Relaxed structures: Pt2SnSi

Biaxial strain was applied to Pt2SnSi in the (001) plane. Positive strain is tensile. Indices refer to the conventional cell of the ordered crystal (Pmn21). The atoms and the rest of the lattice relaxed, so that the only stress is the imposed one.

Pt2SnSi (Pmn21), -2% biaxial strain in the (001) plane, relaxed in r2SCAN (VASP):
{"group": "Pmn2_1", "cell": {"a": 3.529, "b": 6.163, "c": 6.235}, "sites": [["Pt", "2a", 0, 0.2209, 0.6944], ["Pt", "2a", 0, 0.7879, 0.807], ["Si", "2a", 0, 0.934, 0.421], ["Sn", "2a", 0, 0.4474, 0.0776]]}

Pt2SnSi (Pmn21), -2% biaxial strain in the (001) plane, relaxed in PBEsol (VASP):
{"group": "Pmn2_1", "cell": {"a": 3.507, "b": 6.138, "c": 6.199}, "sites": [["Pt", "2a", 0, 0.2235, 0.6919], ["Pt", "2a", 0, 0.7906, 0.8094], ["Si", "2a", 0, 0.9326, 0.4207], ["Sn", "2a", 0, 0.4461, 0.078]]}

Pt2SnSi (Pmn21), -1% biaxial strain in the (001) plane, relaxed in r2SCAN (VASP):
{"group": "Pmn2_1", "cell": {"a": 3.565, "b": 6.226, "c": 6.172}, "sites": [["Pt", "2a", 0, 0.2196, 0.6947], ["Pt", "2a", 0, 0.7882, 0.806], ["Si", "2a", 0, 0.9336, 0.4198], ["Sn", "2a", 0, 0.4489, 0.0796]]}

Pt2SnSi (Pmn21), -1% biaxial strain in the (001) plane, relaxed in PBEsol (VASP):
{"group": "Pmn2_1", "cell": {"a": 3.543, "b": 6.201, "c": 6.133}, "sites": [["Pt", "2a", 0, 0.2225, 0.692], ["Pt", "2a", 0, 0.7913, 0.8086], ["Si", "2a", 0, 0.9324, 0.4193], ["Sn", "2a", 0, 0.4475, 0.0801]]}

Pt2SnSi (Pmn21), +1% biaxial strain in the (001) plane, relaxed in r2SCAN (VASP):
{"group": "Pmn2_1", "cell": {"a": 3.637, "b": 6.352, "c": 6.049}, "sites": [["Pt", "2a", 0, 0.216, 0.6953], ["Pt", "2a", 0, 0.788, 0.8043], ["Si", "2a", 0, 0.9331, 0.4172], ["Sn", "2a", 0, 0.4513, 0.0832]]}

Pt2SnSi (Pmn21), +1% biaxial strain in the (001) plane, relaxed in PBEsol (VASP):
{"group": "Pmn2_1", "cell": {"a": 3.615, "b": 6.326, "c": 6.003}, "sites": [["Pt", "2a", 0, 0.2199, 0.6923], ["Pt", "2a", 0, 0.7922, 0.8073], ["Si", "2a", 0, 0.9323, 0.416], ["Sn", "2a", 0, 0.4499, 0.0843]]}

Pt2SnSi (Pmn21), +2% biaxial strain in the (001) plane, relaxed in r2SCAN (VASP):
{"group": "Pmn2_1", "cell": {"a": 3.673, "b": 6.415, "c": 5.981}, "sites": [["Pt", "2a", 0, 0.2137, 0.6956], ["Pt", "2a", 0, 0.7875, 0.8037], ["Si", "2a", 0, 0.933, 0.4154], ["Sn", "2a", 0, 0.4525, 0.0854]]}

Pt2SnSi (Pmn21), +2% biaxial strain in the (001) plane, relaxed in PBEsol (VASP):
{"group": "Pmn2_1", "cell": {"a": 3.651, "b": 6.389, "c": 5.933}, "sites": [["Pt", "2a", 0, 0.2183, 0.6927], ["Pt", "2a", 0, 0.7923, 0.8067], ["Si", "2a", 0, 0.9326, 0.4138], ["Sn", "2a", 0, 0.4512, 0.0868]]}

Pt2SnSi (Pmn21), +2% biaxial strain in the (001) plane, other dimensions held, relaxed in r2SCAN (VASP):
{"group": "Pmn2_1", "cell": {"a": 3.673, "b": 6.415, "c": 6.111}, "sites": [["Pt", "2a", 0, 0.2115, 0.6973], ["Pt", "2a", 0, 0.7853, 0.8026], ["Si", "2a", 0, 0.9347, 0.4173], ["Sn", "2a", 0, 0.4527, 0.0827]]}

Pt2SnSi (Pmn21), +2% biaxial strain in the (001) plane, other dimensions held, relaxed in PBEsol (VASP):
{"group": "Pmn2_1", "cell": {"a": 3.651, "b": 6.389, "c": 6.069}, "sites": [["Pt", "2a", 0, 0.216, 0.6943], ["Pt", "2a", 0, 0.7902, 0.8059], ["Si", "2a", 0, 0.9344, 0.416], ["Sn", "2a", 0, 0.4516, 0.0838]]}
